Relaxed structures: Ga3AlO6

Biaxial strain was applied to Ga3AlO6 in the (001) plane. Positive strain is tensile. Indices refer to the conventional cell of the ordered crystal (Cm). The atoms and the rest of the lattice relaxed, so that the only stress is the imposed one.

Ga3AlO6 (Cm), +1% biaxial strain in the (001) plane, relaxed in PBE (VASP):
{"group": "Cm", "cell": {"a": 12.433, "b": 3.07, "c": 5.81, "beta": 104.13}, "sites": [["Al", "2a", 0.3411, 0, 0.6858], ["Ga", "2a", 0.0862, 0, 0.7904], ["Ga", "2a", 0.1592, 0.5, 0.316], ["Ga", "2a", 0.4086, 0.5, 0.204], ["O", "2a", 0.164, 0, 0.1076], ["O", "2a", 0.1784, 0, 0.5726], ["O", "2a", 0.3277, 0.5, 0.4431], ["O", "2a", 0.34, 0.5, 0.8822], ["O", "2a", 0.4965, 0, 0.259], ["O", "2a", 0.4982, 0, 0.7395]]}

Ga3AlO6 (Cm), +2% biaxial strain in the (001) plane, relaxed in PBE (VASP):
{"group": "Cm", "cell": {"a": 12.556, "b": 3.101, "c": 5.786, "beta": 104.34}, "sites": [["Al", "2a", 0.1587, 0.5, 0.3135], ["Ga", "2a", 0.0897, 0, 0.7936], ["Ga", "2a", 0.3408, 0, 0.6847], ["Ga", "2a", 0.4152, 0.5, 0.2121], ["O", "2a", 0.0021, 0.5, 0.2617], ["O", "2a", 0.0031, 0.5, 0.7397], ["O", "2a", 0.1583, 0, 0.1173], ["O", "2a", 0.1729, 0, 0.5586], ["O", "2a", 0.3211, 0.5, 0.426], ["O", "2a", 0.3381, 0.5, 0.8927]]}

Ga3AlO6 (Cm), +3% biaxial strain in the (001) plane, relaxed in PBE (VASP):
{"group": "Cm", "cell": {"a": 12.679, "b": 3.131, "c": 5.764, "beta": 104.55}, "sites": [["Al", "2a", 0.3416, 0, 0.6869], ["Ga", "2a", 0.0836, 0, 0.7859], ["Ga", "2a", 0.159, 0.5, 0.3151], ["Ga", "2a", 0.4118, 0.5, 0.2083], ["O", "2a", 0.1598, 0, 0.1074], ["O", "2a", 0.1794, 0, 0.5754], ["O", "2a", 0.3266, 0.5, 0.4397], ["O", "2a", 0.3433, 0.5, 0.8827], ["O", "2a", 0.4971, 0, 0.2612], ["O", "2a", 0.4978, 0, 0.7375]]}

Ga3AlO6 (Cm), +3% biaxial strain in the (001) plane, other dimensions held, relaxed in PBE (VASP):
{"group": "Cm", "cell": {"a": 12.679, "b": 3.131, "c": 5.849, "beta": 104.39}, "sites": [["Al", "2a", 0.3421, 0, 0.6862], ["Ga", "2a", 0.0848, 0, 0.7885], ["Ga", "2a", 0.1586, 0.5, 0.3161], ["Ga", "2a", 0.4106, 0.5, 0.2058], ["O", "2a", 0.1591, 0, 0.1086], ["O", "2a", 0.1794, 0, 0.5757], ["O", "2a", 0.3266, 0.5, 0.4395], ["O", "2a", 0.344, 0.5, 0.8816], ["O", "2a", 0.496, 0, 0.2605], ["O", "2a", 0.4988, 0, 0.7375]]}
